Computed properties of Au5Cu4 (I4/mmm)

The starting structure is a calculated one from the Alexandria database (agm003292053).

The geometry is from r2SCAN (our DFT code, 500 eV cutoff) under symmetry constraints. Values from PBEsol (our DFT code) and the machine-learned potential SevenNet-0 follow a separate relaxation.

Computing times, on virtual CPUs of a shared AMD EPYC server
Method | k-points | One run
r2SCAN (our DFT code) | 9×9×9 | 2.6 min on 1 CPU
r2SCAN (VASP) | 9×9×9 | not given
PBEsol (our DFT code) | 9×9×9 | 58 s on 1 CPU
r2SCAN+SOC (our DFT code) | 9×9×9 | 2.7 min on 2 CPUs
HSE06 (our DFT code) | 9×9×9 | 63 s on 16 CPUs
SevenNet-0 | n/a | under 1 s on 1 CPU
One run is the wall time to compute the 9-atom cell from scratch, at fixed geometry with those k-points, plus any analysis of its bands, orbitals and charges, which differs between methods.

The density of states is a broadened average over interpolated bands, and can be 20% or more from the value at the Fermi level itself.

data_Au5Cu4
_symmetry_space_group_name_H-M 'I4/mmm'
_symmetry_Int_Tables_number 139
_cell_length_a 8.689
_cell_length_b 8.689
_cell_length_c 3.567
_cell_angle_alpha 90
_cell_angle_beta 90
_cell_angle_gamma 90
loop_
_atom_site_label
_atom_site_fract_x
_atom_site_fract_y
_atom_site_fract_z
Cu1 0.3279 0.3279 0
Au1 0 0 0
Au2 0 0.3202 0

Property | Method and value
Formation energy (eV/atom) | r2SCAN gives −0.032, PBEsol gives −0.031, SevenNet-0 gives −0.025
Volume per atom (Å³) | r2SCAN gives 14.96, PBEsol gives 14.61, SevenNet-0 gives 15.43
Bulk modulus (GPa) | PBEsol gives 171, SevenNet-0 gives 141
Density of states at E_F (states/eV per atom) | r2SCAN gives 0.26, PBEsol gives 0.28
Highest phonon at Γ (cm⁻¹) | PBEsol gives 181, SevenNet-0 gives 155

It has no band gap in r2SCAN. It has none in HSE06 either.

At 0 K, PBEsol finds no imaginary vibration at the zone centre.